Relaxed structures: CoNiCuAl2

One point defect at a time was put into CoNiCuAl2: Cu vacancy; Co interstitial. The perfect cell has 30 atoms. Its lattice was held, and the atoms relaxed.

CoNiCuAl2 (P3m1), relaxed in r2SCAN-L (VASP):
{"group": "P3m1", "cell": {"a": 3.937, "c": 4.872}, "sites": [["Al", "1a", 0, 0, 0.8199], ["Al", "1c", "2/3", "1/3", 0.4312], ["Co", "1b", "1/3", "2/3", 0.6568], ["Cu", "1b", "1/3", "2/3", 0.16], ["Ni", "1c", "2/3", "1/3", 0.9321]]}

A neutral Cu vacancy in CoNiCuAl2 (P3m1), 30-atom cell, relaxed in r2SCAN (VASP):
{"group": "P31m", "cell": {"a": 6.801, "c": 9.697}, "sites": [["Al", "3c", 0, 0.3355, 0.7857], ["Al", "3c", 0, 0.3424, 0.2863], ["Al", "3c", 0, 0.6616, 0.5865], ["Al", "3c", 0, 0.6664, 0.0885], ["Co", "1a", 0, 0, 0.1728], ["Co", "1a", 0, 0, 0.6628], ["Co", "2b", "1/3", "2/3", 0.1717], ["Co", "2b", "1/3", "2/3", 0.6716], ["Cu", "1a", 0, 0, 0.9184], ["Cu", "2b", "1/3", "2/3", 0.4217], ["Cu", "2b", "1/3", "2/3", 0.9207], ["Ni", "3c", 0, 0.3279, 0.5348], ["Ni", "3c", 0, 0.3323, 0.0362]]}

A neutral Cu vacancy in CoNiCuAl2 (P3m1), 30-atom cell, relaxed in PBEsol (VASP):
{"group": "P31m", "cell": {"a": 6.795, "c": 9.68}, "sites": [["Al", "3c", 0, 0.3359, 0.7875], ["Al", "3c", 0, 0.3385, 0.2884], ["Al", "3c", 0, 0.6627, 0.5828], ["Al", "3c", 0, 0.6654, 0.0852], ["Co", "1a", 0, 0, 0.1712], ["Co", "1a", 0, 0, 0.6624], ["Co", "2b", "1/3", "2/3", 0.1722], ["Co", "2b", "1/3", "2/3", 0.6715], ["Cu", "1a", 0, 0, 0.9177], ["Cu", "2b", "1/3", "2/3", 0.4217], ["Cu", "2b", "1/3", "2/3", 0.9211], ["Ni", "3c", 0, 0.3291, 0.5368], ["Ni", "3c", 0, 0.3316, 0.0379]]}

A neutral Cu vacancy in CoNiCuAl2 (P3m1), 30-atom cell, relaxed in r2SCAN-L (VASP):
{"group": "P31m", "cell": {"a": 6.819, "c": 9.744}, "sites": [["Al", "3c", 0, 0.3352, 0.7845], ["Al", "3c", 0, 0.3403, 0.285], ["Al", "3c", 0, 0.6619, 0.5887], ["Al", "3c", 0, 0.6665, 0.0911], ["Co", "1a", 0, 0, 0.1737], ["Co", "1a", 0, 0, 0.6644], ["Co", "2b", "1/3", "2/3", 0.172], ["Co", "2b", "1/3", "2/3", 0.6718], ["Cu", "1a", 0, 0, 0.9183], ["Cu", "2b", "1/3", "2/3", 0.4212], ["Cu", "2b", "1/3", "2/3", 0.9204], ["Ni", "3c", 0, 0.3277, 0.5332], ["Ni", "3c", 0, 0.3324, 0.0349]]}

A neutral Co interstitial in CoNiCuAl2 (P3m1), 30-atom cell, relaxed in r2SCAN (VASP):
{"group": "P31m", "cell": {"a": 6.801, "c": 9.697}, "sites": [["Al", "1a", 0, 0, 0.0802], ["Al", "1a", 0, 0, 0.6128], ["Al", "2b", "1/3", "2/3", 0.0923], ["Al", "2b", "1/3", "2/3", 0.5803], ["Al", "3c", 0, 0.6551, 0.2824], ["Al", "3c", 0, 0.667, 0.7832], ["Co", "1a", 0, 0, 0.3483], ["Co", "3c", 0, 0.3263, 0.1734], ["Co", "3c", 0, 0.3426, 0.6734], ["Cu", "3c", 0, 0.3313, 0.9212], ["Cu", "3c", 0, 0.345, 0.423], ["Ni", "3c", 0, 0.6612, 0.0328], ["Ni", "3c", 0, 0.6775, 0.5298]]}

A neutral Co interstitial in CoNiCuAl2 (P3m1), 30-atom cell, relaxed in PBEsol (VASP):
{"group": "P31m", "cell": {"a": 6.795, "c": 9.68}, "sites": [["Al", "1a", 0, 0, 0.0756], ["Al", "1a", 0, 0, 0.6143], ["Al", "2b", "1/3", "2/3", 0.0896], ["Al", "2b", "1/3", "2/3", 0.5775], ["Al", "3c", 0, 0.6535, 0.2836], ["Al", "3c", 0, 0.6662, 0.7849], ["Co", "1a", 0, 0, 0.3477], ["Co", "3c", 0, 0.3252, 0.1734], ["Co", "3c", 0, 0.3428, 0.6729], ["Cu", "3c", 0, 0.3315, 0.9212], ["Cu", "3c", 0, 0.344, 0.423], ["Ni", "3c", 0, 0.6613, 0.0342], ["Ni", "3c", 0, 0.6781, 0.5307]]}

A neutral Co interstitial in CoNiCuAl2 (P3m1), 30-atom cell, relaxed in r2SCAN-L (VASP):
{"group": "P31m", "cell": {"a": 6.819, "c": 9.744}, "sites": [["Al", "1a", 0, 0, 0.081], ["Al", "1a", 0, 0, 0.6126], ["Al", "2b", "1/3", "2/3", 0.0944], ["Al", "2b", "1/3", "2/3", 0.5822], ["Al", "3c", 0, 0.6556, 0.2817], ["Al", "3c", 0, 0.6668, 0.7825], ["Co", "1a", 0, 0, 0.348], ["Co", "3c", 0, 0.3266, 0.1736], ["Co", "3c", 0, 0.3423, 0.6735], ["Cu", "3c", 0, 0.3306, 0.9209], ["Cu", "3c", 0, 0.3461, 0.4227], ["Ni", "3c", 0, 0.6611, 0.0321], ["Ni", "3c", 0, 0.6772, 0.5294]]}
